Relaxed structures: Ti3InN

In Ti3InN, one In atom in 8 was replaced by Ca, Y or Rh. All runs used one cell of 40 atoms, in which the atoms and the lattice relaxed.

Ti3InN (Pm-3m), relaxed in HSE12:
{"group": "Pm-3m", "cell": {"a": 4.154}, "sites": [["In", "1a", 0, 0, 0], ["N", "1b", 0.5, 0.5, 0.5], ["Ti", "3c", 0, 0.5, 0.5]]}

Ca substituting for In in Ti3InN (Pm-3m), 1 in 8, spin-polarized, relaxed in r2SCAN:
{"group": "Pm-3m", "cell": {"a": 8.403}, "sites": [["Ca", "1a", 0, 0, 0], ["In", "1b", 0.5, 0.5, 0.5], ["In", "3c", 0, 0.5, 0.5], ["In", "3d", 0, 0, 0.5], ["N", "8g", 0.2497, 0.2497, 0.2497], ["Ti", "12i", 0, 0.2571, 0.2571], ["Ti", "12j", 0.2537, 0.2537, 0.5]]}

Ca substituting for In in Ti3InN (Pm-3m), 1 in 8, spin-polarized, relaxed in PBEsol:
{"group": "Pm-3m", "cell": {"a": 8.331}, "sites": [["Ca", "1a", 0, 0, 0], ["In", "1b", 0.5, 0.5, 0.5], ["In", "3c", 0, 0.5, 0.5], ["In", "3d", 0, 0, 0.5], ["N", "8g", 0.2494, 0.2494, 0.2494], ["Ti", "12i", 0, 0.2571, 0.2571], ["Ti", "12j", 0.254, 0.254, 0.5]]}

Ca substituting for In in Ti3InN (Pm-3m), 1 in 8, spin-polarized, relaxed in r2SCAN+D3(BJ)-ATM (doubtful):
{"group": "Pm-3m", "cell": {"a": 8.369}, "sites": [["Ca", "1a", 0, 0, 0], ["In", "1b", 0.5, 0.5, 0.5], ["In", "3c", 0, 0.5, 0.5], ["In", "3d", 0, 0, 0.5], ["N", "8g", 0.2492, 0.2492, 0.2492], ["Ti", "12i", 0, 0.2571, 0.2571], ["Ti", "12j", 0.2538, 0.2538, 0.5]]}

Y substituting for In in Ti3InN (Pm-3m), 1 in 8, relaxed in r2SCAN:
{"group": "Pm-3m", "cell": {"a": 8.4}, "sites": [["In", "1b", 0.5, 0.5, 0.5], ["In", "3c", 0, 0.5, 0.5], ["In", "3d", 0, 0, 0.5], ["N", "8g", 0.2503, 0.2503, 0.2503], ["Ti", "12i", 0, 0.2538, 0.2538], ["Ti", "12j", 0.2524, 0.2524, 0.5], ["Y", "1a", 0, 0, 0]]}

Y substituting for In in Ti3InN (Pm-3m), 1 in 8, relaxed in PBEsol:
{"group": "Pm-3m", "cell": {"a": 8.333}, "sites": [["In", "1b", 0.5, 0.5, 0.5], ["In", "3c", 0, 0.5, 0.5], ["In", "3d", 0, 0, 0.5], ["N", "8g", 0.2501, 0.2501, 0.2501], ["Ti", "12i", 0, 0.2543, 0.2543], ["Ti", "12j", 0.2526, 0.2526, 0.5], ["Y", "1a", 0, 0, 0]]}

Y substituting for In in Ti3InN (Pm-3m), 1 in 8, relaxed in r2SCAN+D3(BJ)-ATM:
{"group": "Pm-3m", "cell": {"a": 8.372}, "sites": [["In", "1b", 0.5, 0.5, 0.5], ["In", "3c", 0, 0.5, 0.5], ["In", "3d", 0, 0, 0.5], ["N", "8g", 0.2503, 0.2503, 0.2503], ["Ti", "12i", 0, 0.2539, 0.2539], ["Ti", "12j", 0.2524, 0.2524, 0.5], ["Y", "1a", 0, 0, 0]]}

Rh substituting for In in Ti3InN (Pm-3m), 1 in 8, spin-polarized, relaxed in r2SCAN:
{"group": "Pm-3m", "cell": {"a": 8.345}, "sites": [["In", "1b", 0.5, 0.5, 0.5], ["In", "3c", 0, 0.5, 0.5], ["In", "3d", 0, 0, 0.5], ["N", "8g", 0.2486, 0.2486, 0.2486], ["Rh", "1a", 0, 0, 0], ["Ti", "12i", 0, 0.244, 0.244], ["Ti", "12j", 0.2507, 0.2507, 0.5]]}

Rh substituting for In in Ti3InN (Pm-3m), 1 in 8, spin-polarized, relaxed in PBEsol (doubtful):
{"group": "Pm-3m", "cell": {"a": 8.273}, "sites": [["In", "1b", 0.5, 0.5, 0.5], ["In", "3c", 0, 0.5, 0.5], ["In", "3d", 0, 0, 0.5], ["N", "8g", 0.2489, 0.2489, 0.2489], ["Rh", "1a", 0, 0, 0], ["Ti", "12i", 0, 0.2447, 0.2447], ["Ti", "12j", 0.2498, 0.2498, 0.5]]}
